Relaxed structures: MoB2

The amount of C in MoB2 was varied, by putting it in place of one B atom (site 2 of 3) in cells of 48 and 12 atoms. In each cell the atoms and the lattice relaxed.

C substituting for B (site 2 of 3) in MoB2 (P63/mmc), 3.12% C, relaxed in PBE (VASP):
{"group": "P-6m2", "cell": {"a": 6.019, "c": 14.028}, "sites": [["B", "1b", 0, 0, 0.5], ["B", "1c", "1/3", "2/3", 0], ["B", "1f", "2/3", "1/3", 0.5], ["B", "2h", "1/3", "2/3", 0.2278], ["B", "2i", "2/3", "1/3", 0.2727], ["B", "3j", 0.3246, 0.1623, 0], ["B", "3j", 0.5001, 0.0002, 0], ["B", "3k", 0.0001, 0.5, 0.5], ["B", "3k", 0.1667, 0.3333, 0.5], ["B", "6n", 0.1668, 0.3336, 0.2728], ["B", "6n", 0.3336, 0.1668, 0.228], ["C", "1a", 0, 0, 0], ["Mo", "2h", "1/3", "2/3", 0.386], ["Mo", "2i", "2/3", "1/3", 0.1137], ["Mo", "6n", 0.1681, 0.3362, 0.1151], ["Mo", "6n", 0.3343, 0.1671, 0.386]]}

C substituting for B (site 2 of 3) in MoB2 (P63/mmc), 12.5% C, relaxed in PBE (VASP):
12
Lattice="2.9585 0 0 -1.4792 2.5621 0 0 0 14.4266" pbc="T T T"
B 1.479 0.854 0.247
Mo 0 1.708 1.801
C 0 0 3.607
B 1.479 0.854 3.607
Mo 0 1.708 5.413
B 1.479 0.854 6.966
B 0 1.708 7.575
Mo 1.479 0.854 9.195
B 0 0 10.82
B 0 1.708 10.82
Mo 1.479 0.854 12.445
B 0 1.708 14.065
